Co2OSeI2 (Pmm2)

Co2OSeI2 was modelled from Cr2OSBr2 (Pmm2; itself made from CrSBr by substitution) by replacing S by Se, then replacing Br by I, then replacing Cr by Co.

VASP relaxed the cell in rev-vdW-DF2, with PBE PAW potentials (O, Co, Se, I), a 520 eV cutoff, Gaussian smearing of 0.1 eV. That geometry also served for r2SCAN+rVV10 (VASP).

Computing times, on virtual CPUs of a shared server
Method | k-points | One run
rev-vdW-DF2 (VASP) | 10×7×4 | 2.4 min on 6 CPUs
r2SCAN+rVV10 (VASP) | 10×7×4 | 25 min on 6 CPUs
One run is the wall time to compute the 6-atom cell from scratch, at fixed geometry with those k-points, plus any analysis of its bands, orbitals and charges, which differs between methods.

An atom moved by 1.1 Å as the cell relaxed, so its bonds may not be those that it was built with. The cell's proportions changed by 37% as it relaxed. A machine-learned potential finds that this structure, once disturbed, distorts and gains at least 94 meV per atom. The relaxed crystal lies within 0.1 Å of the higher symmetry P4mm. In a test of crystals so near a higher symmetry, about one in twenty had stopped over 1 meV per atom short of its minimum. The density of states is a broadened average over interpolated bands, and can be 20% or more from the value at the Fermi level itself. rev-vdW-DF2 often misses the gap of magnetic compounds like this one. The formation energy's elemental references include the I2 molecule. The spins were started parallel, and another order may lie lower.

data_Co2OSeI2
_symmetry_space_group_name_H-M 'Pmm2'
_symmetry_Int_Tables_number 25
_cell_length_a 3.762
_cell_length_b 3.783
_cell_length_c 8.65
_cell_angle_alpha 90
_cell_angle_beta 90
_cell_angle_gamma 90
loop_
_atom_site_label
_atom_site_fract_x
_atom_site_fract_y
_atom_site_fract_z
O1 0 0 0.9309
Se1 0.5 0.5 0.1156
Co1 0 0.5 0.9368
Co2 0.5 0 0.9391
I1 0 0 0.3755
I2 0.5 0.5 0.7021

Property | rev-vdW-DF2 | r2SCAN+rVV10
Formation energy (eV/atom) | −0.442 | n/a
Spin moment per atom (μB) | 0.29 | 0.46
Volume per atom (Å³) | 20.52 | n/a
Density of states at E_F (states/eV per atom) | 1.02 | 0.89

It has no band gap in rev-vdW-DF2, and the states at the Fermi level are mainly Co d and I p. Local-orbital LDA in the program CP2K has no result, as it didn't converge within the allowed steps.